Relaxed structures: Mn3Pt

In Mn3Pt, every Mn atom was replaced by Fe or Ag. Each began in the structure of Mn3Pt, and the atoms and the lattice relaxed within its symmetry.

Mn3Pt (P-4m2), spin-polarized, relaxed in r2SCAN (GPAW):
{"group": "P-4m2", "cell": {"a": 3.818, "c": 4.029}, "sites": [["Mn", "1b", 0.5, 0.5, 0], ["Mn", "2g", 0, 0.5, 0.4813], ["Pt", "1a", 0, 0, 0]]}

Fe3Pt (P-4m2), spin-polarized, relaxed in PBEsol (VASP):
{"group": "P-4m2", "cell": {"a": 3.678, "c": 3.542}, "sites": [["Fe", "1b", 0.5, 0.5, 0], ["Fe", "2g", 0, 0.5, 0.508], ["Pt", "1a", 0, 0, 0]]}
